Relaxed structures: SnGeSb2S5

In SnGeSb2S5, every Sb atom was replaced by Sc, In or Bi. Each began in the structure of SnGeSb2S5, and the atoms and the lattice relaxed within its symmetry.

SnGeSb2S5 (R3m), relaxed in vdW-DF3-opt1 (Quantum ESPRESSO):
{"group": "R3m", "cell": {"a": 3.875, "c": 48.767}, "sites": [["Ge", "3a", 0, 0, 0.5049], ["S", "3a", 0, 0, 0.1966], ["S", "3a", 0, 0, 0.3969], ["S", "3a", 0, 0, 0.6065], ["S", "3a", 0, 0, 0.7973], ["S", "3a", 0, 0, 0.9958], ["Sb", "3a", 0, 0, 0.0993], ["Sb", "3a", 0, 0, 0.6916], ["Sn", "3a", 0, 0, 0.9111]]}

SnGeSb2S5 (R3m), relaxed in optB88-vdW (SIESTA):
{"group": "R3m", "cell": {"a": 3.963, "c": 49.809}, "sites": [["Ge", "3a", 0, 0, 0.5052], ["S", "3a", 0, 0, 0.1965], ["S", "3a", 0, 0, 0.3966], ["S", "3a", 0, 0, 0.6074], ["S", "3a", 0, 0, 0.7958], ["S", "3a", 0, 0, 0.9962], ["Sb", "3a", 0, 0, 0.0984], ["Sb", "3a", 0, 0, 0.6916], ["Sn", "3a", 0, 0, 0.9123]]}

SnGeSc2S5 (R3m), relaxed in vdW-DF3-opt1 (Quantum ESPRESSO):
{"group": "R3m", "cell": {"a": 3.69, "c": 49.464}, "sites": [["Ge", "3a", 0, 0, 0.4972], ["S", "3a", 0, 0, 0.2124], ["S", "3a", 0, 0, 0.3878], ["S", "3a", 0, 0, 0.6049], ["S", "3a", 0, 0, 0.8044], ["S", "3a", 0, 0, 0.9972], ["Sc", "3a", 0, 0, 0.3058], ["Sc", "3a", 0, 0, 0.906], ["Sn", "3a", 0, 0, 0.0843]]}

SnGeSc2S5 (R3m), relaxed in r2SCAN+rVV10 (our DFT code):
{"group": "R3m", "cell": {"a": 3.681, "c": 53.469}, "sites": [["Ge", "3a", 0, 0, 0.5024], ["S", "3a", 0, 0, 0.0053], ["S", "3a", 0, 0, 0.1928], ["S", "3a", 0, 0, 0.3938], ["S", "3a", 0, 0, 0.6156], ["S", "3a", 0, 0, 0.7822], ["Sc", "3a", 0, 0, 0.0917], ["Sc", "3a", 0, 0, 0.6948], ["Sn", "3a", 0, 0, 0.9214]]}

SnGeSc2S5 (R3m), relaxed in optB88-vdW (SIESTA):
{"group": "R3m", "cell": {"a": 3.747, "c": 51.088}, "sites": [["Ge", "3a", 0, 0, 0.5029], ["S", "3a", 0, 0, 0.0039], ["S", "3a", 0, 0, 0.1953], ["S", "3a", 0, 0, 0.3945], ["S", "3a", 0, 0, 0.6137], ["S", "3a", 0, 0, 0.785], ["Sc", "3a", 0, 0, 0.093], ["Sc", "3a", 0, 0, 0.6941], ["Sn", "3a", 0, 0, 0.9175]]}

SnGeIn2S5 (R3m), relaxed in vdW-DF3-opt1 (Quantum ESPRESSO):
{"group": "R3m", "cell": {"a": 3.812, "c": 47.518}, "sites": [["Ge", "3a", 0, 0, 0.497], ["In", "3a", 0, 0, 0.3083], ["In", "3a", 0, 0, 0.9019], ["S", "3a", 0, 0, 0.0007], ["S", "3a", 0, 0, 0.2061], ["S", "3a", 0, 0, 0.3916], ["S", "3a", 0, 0, 0.6026], ["S", "3a", 0, 0, 0.804], ["Sn", "3a", 0, 0, 0.0879]]}

SnGeIn2S5 (R3m), relaxed in r2SCAN+rVV10 (our DFT code):
{"group": "R3m", "cell": {"a": 3.786, "c": 49.93}, "sites": [["Ge", "3a", 0, 0, 0.4976], ["In", "3a", 0, 0, 0.3068], ["In", "3a", 0, 0, 0.9032], ["S", "3a", 0, 0, 0.21], ["S", "3a", 0, 0, 0.3899], ["S", "3a", 0, 0, 0.6033], ["S", "3a", 0, 0, 0.8064], ["S", "3a", 0, 0, 0.9979], ["Sn", "3a", 0, 0, 0.0848]]}

SnGeIn2S5 (R3m), relaxed in optB88-vdW (SIESTA):
{"group": "R3m", "cell": {"a": 3.888, "c": 48.8}, "sites": [["Ge", "3a", 0, 0, 0.5033], ["In", "3a", 0, 0, 0.0976], ["In", "3a", 0, 0, 0.6918], ["S", "3a", 0, 0, 0.196], ["S", "3a", 0, 0, 0.397], ["S", "3a", 0, 0, 0.6089], ["S", "3a", 0, 0, 0.7927], ["S", "3a", 0, 0, 0.9997], ["Sn", "3a", 0, 0, 0.9129]]}

SnGeBi2S5 (R3m), relaxed in rVV10 (our DFT code) (doubtful):
{"group": "R3m", "cell": {"a": 4.027, "c": 50.071}, "sites": [["Bi", "3a", 0, 0, 0.0994], ["Bi", "3a", 0, 0, 0.6899], ["Ge", "3a", 0, 0, 0.507], ["S", "3a", 0, 0, 0.1972], ["S", "3a", 0, 0, 0.3964], ["S", "3a", 0, 0, 0.6062], ["S", "3a", 0, 0, 0.7971], ["S", "3a", 0, 0, 0.9943], ["Sn", "3a", 0, 0, 0.9125]]}

SnGeBi2S5 (R3m), relaxed in vdW-DF3-opt1 (Quantum ESPRESSO):
{"group": "R3m", "cell": {"a": 3.943, "c": 48.943}, "sites": [["Bi", "3a", 0, 0, 0.1005], ["Bi", "3a", 0, 0, 0.6902], ["Ge", "3a", 0, 0, 0.5065], ["S", "3a", 0, 0, 0.1974], ["S", "3a", 0, 0, 0.3969], ["S", "3a", 0, 0, 0.605], ["S", "3a", 0, 0, 0.7992], ["S", "3a", 0, 0, 0.9937], ["Sn", "3a", 0, 0, 0.9105]]}

SnGeBi2S5 (R3m), relaxed in r2SCAN+rVV10 (our DFT code):
{"group": "R3m", "cell": {"a": 3.936, "c": 50.312}, "sites": [["Bi", "3a", 0, 0, 0.0997], ["Bi", "3a", 0, 0, 0.6911], ["Ge", "3a", 0, 0, 0.5063], ["S", "3a", 0, 0, 0.1959], ["S", "3a", 0, 0, 0.3967], ["S", "3a", 0, 0, 0.6056], ["S", "3a", 0, 0, 0.7969], ["S", "3a", 0, 0, 0.9956], ["Sn", "3a", 0, 0, 0.9121]]}

SnGeBi2S5 (R3m), relaxed in optB88-vdW (SIESTA):
{"group": "R3m", "cell": {"a": 4.032, "c": 49.933}, "sites": [["Bi", "3a", 0, 0, 0.0996], ["Bi", "3a", 0, 0, 0.6904], ["Ge", "3a", 0, 0, 0.5065], ["S", "3a", 0, 0, 0.1971], ["S", "3a", 0, 0, 0.3966], ["S", "3a", 0, 0, 0.6061], ["S", "3a", 0, 0, 0.7976], ["S", "3a", 0, 0, 0.9943], ["Sn", "3a", 0, 0, 0.9118]]}
